MgCd3Zn2O6 (P3m1)

This crystal was modelled from Mg2ZnO3 (P-3m1; itself made from MgO by substitution) by replacing 75% of the Mg by Cd in an ordered pattern. Its cell repeats the parent's along one axis only, so it is a superlattice, whose gap and energy can be far from those of a well-mixed alloy.

How was it computed?
Structure relaxed by PBEsol in the program Quantum ESPRESSO. Also run on that structure: the hybrid HSE06+D3(BJ)-ATM (our DFT code). Relaxed separately: the machine-learned potential MACE-MPA-0.

Computing times, on virtual CPUs of a shared Intel Xeon (Granite Rapids) server
Method | k-points | One run
PBEsol (Quantum ESPRESSO) | 13×13×2 | 3.8 min on 8 CPUs
HSE06+D3(BJ)-ATM (our DFT code) | 7×7×1 | not given
MACE-MPA-0 | n/a | under 1 s on 1 CPU
One run is the wall time to compute the 12-atom cell from scratch, at fixed geometry with those k-points, plus any analysis of its bands, orbitals and charges, which differs between methods.

Where are the atoms?
The crystal is trigonal (P3m1). Its primitive cell in extended XYZ format, in Å:
12
Lattice="3.1512 0 0 -1.5756 2.729 0 0 0 15.7147" pbc="T T T"
O 1.576 0.91 6.872
O 1.576 0.91 14.466
O 0 1.819 1.073
O 0 1.819 9.235
O 0 0 3.972
O 0 0 11.532
Cd 0 1.819 5.406
Cd 0 1.819 13.005
Cd 1.576 0.91 2.536
Mg 1.576 0.91 10.395
Zn 0 0 15.628
Zn 0 0 8.026

Mg has 6 O at 2.15 to 2.16 Å; Zn has 6 O at 2.15 to 2.18 Å; Cd has 6 O at 2.32 to 2.34 Å.

What does the calculation predict?
Band gap (eV): PBEsol gives 0.28, HSE06+D3(BJ)-ATM gives 1.83
Formation energy (eV/atom): PBEsol gives −1.407, MACE-MPA-0 gives −1.488
Volume per atom (Å³): PBEsol gives 11.26, MACE-MPA-0 gives 11.74
Bulk modulus (GPa): MACE-MPA-0 gives 141
Shear modulus (GPa): MACE-MPA-0 gives 48

The PBEsol gap is so narrow that the bands may be crossed or inverted.

What is known of its stability?
At 0 K, MACE-MPA-0 finds no imaginary vibration in a supercell of 48 atoms.